Computed properties of CsK2CeCl6 (R3)

CsK2CeCl6 was built from CsNa2LaI6 (R3) by replacing I by Cl, then replacing La by Ce, then replacing Na by K.

Our DFT code relaxed the cell in PBEsol, with our DFT code's soft PAW datasets, plane waves to 420 eV, Gaussian smearing of 0.02 eV. That geometry also served for the hybrid HSE06 (VASP). A copy was also relaxed with the machine-learned potential MACE-MPA-0.

Computing times, on virtual CPUs of a shared AMD EPYC server
Method | k-points | One run
PBEsol (our DFT code) | 5×5×5 | 2.3 min on 2 CPUs
r2SCAN (our DFT code) | 5×5×5 | 47 s on 8 CPUs
MGGAC (VASP) | 5×5×5 | not given
HSE06 (VASP) | 3×3×3 | not given
PBE0 (our DFT code) | 3×3×3 | 3 min on 12 CPUs
MACE-MPA-0 | n/a | under 1 s on 1 CPU
One run is the wall time to compute the 10-atom cell from scratch, at fixed geometry with those k-points, plus any analysis of its bands, orbitals and charges, which differs between methods. Semilocal runs correct the energies, forces and stresses of PBE0 (our DFT code) for a coarse k-mesh, and a single run's time leaves them out.

Bulk CsK2CeCl6 was computed with parallel spins. At its relaxed geometry under PBEsol, the lower of two antiparallel starts ends within 15 meV per magnetic atom, so the true order is left open.

Property | Method and value
Band gap (eV) | PBEsol gives 0.33, HSE06 gives 4.86
Formation energy (eV/atom) | PBEsol gives −2.121, MACE-MPA-0 gives −2.216
Spin moment per atom (μB) | PBEsol gives 0.10, HSE06 gives 0.10
Volume per atom (Å³) | PBEsol gives 36.18, MACE-MPA-0 gives 38.71
Bulk modulus (GPa) | MACE-MPA-0 gives 11

In PBEsol the valence edge is mainly Ce f; the conduction edge is mainly Ce f.

At 0 K, r2SCAN in our DFT code finds no imaginary vibration at the zone centre, though MACE-MPA-0 finds a vibration that is very soft or unstable.

The crystal is trigonal (R3). Its primitive cell in POSCAR format:
CsK2CeCl6
1.0
3.9046 2.2543 6.8499
-3.9046 2.2543 6.8499
0 -4.5087 6.8499
K Cl Cs Ce
2 6 1 1
Direct
0.7858 0.7858 0.7858
0.2721 0.2721 0.2721
0.2261 0.5681 0.8344
0.5681 0.8344 0.2261
0.8344 0.2261 0.5681
0.4179 0.1083 0.641
0.1083 0.641 0.4179
0.641 0.4179 0.1083
0.992 0.992 0.992
0.4758 0.4758 0.4758